Crystal record: ScVO4 (Cmcm)

This crystal was built from AlVO4 (Cmcm) by replacing Al by Sc.

How was it computed?
VASP relaxed the cell in r2SCAN, with PBE PAW potentials (O, Sc_sv, V_sv), a 520 eV cutoff, Gaussian smearing of 0.02 eV. That geometry also served for the hybrid HSE06 (VASP).

Computing times, on virtual CPUs of a shared Intel Xeon server
Method | k-points | One run
r2SCAN (VASP) | 5×5×4 | 5 min on 1 CPU
TM (VASP) | 5×5×4 | 2.8 min on 2 CPUs
r2SCAN0 (VASP) | 3×3×2 | 4.8 min on 8 CPUs
HSE06 (VASP) | 3×3×2 | 3.4 min on 8 CPUs
HSE06+BSE (VASP) | 5×5×4 | 12 min on 16 CPUs
One run is the wall time to compute the 12-atom cell from scratch, at fixed geometry with those k-points, plus any analysis of its bands, orbitals and charges, which differs between methods. The time of a method with +BSE in its name includes its semilocal bands and screening, but not the run whose gap it borrows.

The thermal expansion is from quasi-harmonic theory to first order, for the perfect crystal. Against 74 measured crystals, r2SCAN's mean coefficient was typically 10% off, and one time in ten 30% or more. PBEsol's was no worse, at 9% and 21%. The phonons were computed in supercells, with k-meshes of their own. The learned potential's expansion is only a rough guide: typically 10% off PBEsol's, and at times a third or more.

What does the calculation predict?
Property | Method and value
Band gap (eV) | r2SCAN gives 3.40, HSE06 gives 4.59
Formation energy (eV/atom) | r2SCAN gives −3.155
Volume per atom (Å³) | r2SCAN gives 13.10
Mean linear thermal expansion coefficient at 300 K (10⁻⁶/K) | r2SCAN gives 4.96

In r2SCAN the gap is nearly direct; the valence edge is mainly O p; the conduction edge is mainly V d and Sc d. mBJ in the program VASP has no result, as it failed a test of convergence. Excitons were added by the Bethe-Salpeter equation (HSE06+BSE, in VASP), on PBEsol bands moved rigidly to the gap of HSE06. In tests, such excitons' binding energies lay up to 35% above those of published calculations. The ions are held still. In a polar crystal their screening weakens the real binding, at times severalfold if it is well under 1 eV. The equation's k-mesh and limited bands can put its refractive index 5% off, or 10% near the absorption edge. HSE06's gap is often 1 to 3 eV too narrow in a wide-gap crystal, and about 1 eV in a thin film, which puts the excitons too low by as much, and an index up to 15% too high. In HSE06+BSE, the lowest direct exciton's binding energy is 0.98 eV, the lowest bright exciton's energy is 3.77 eV and the mean refractive index at 589 nm is 2.19. The binding energy counts from the smallest direct gap, and that exciton is dark or weak.

What has been measured?
A sample of this composition has been made, with a cell that fits I41/amd (quoted by Errandonea et al., 2018).

What is known of its stability?
At 0 K, r2SCAN finds no imaginary vibration at the zone centre.

Where are the atoms?
{"space_group": "Cmcm (No. 63)", "abc_angstrom": [5.696, 8.438, 6.539], "angles": [90, 90, 90], "sites": [["O", "8f", 0, 0.2453, 0.5428], ["O", "8g", 0.2401, 0.0243, 0.25], ["Sc", "4a", 0, 0, 0], ["V", "4c", 0, 0.6394, 0.25]]}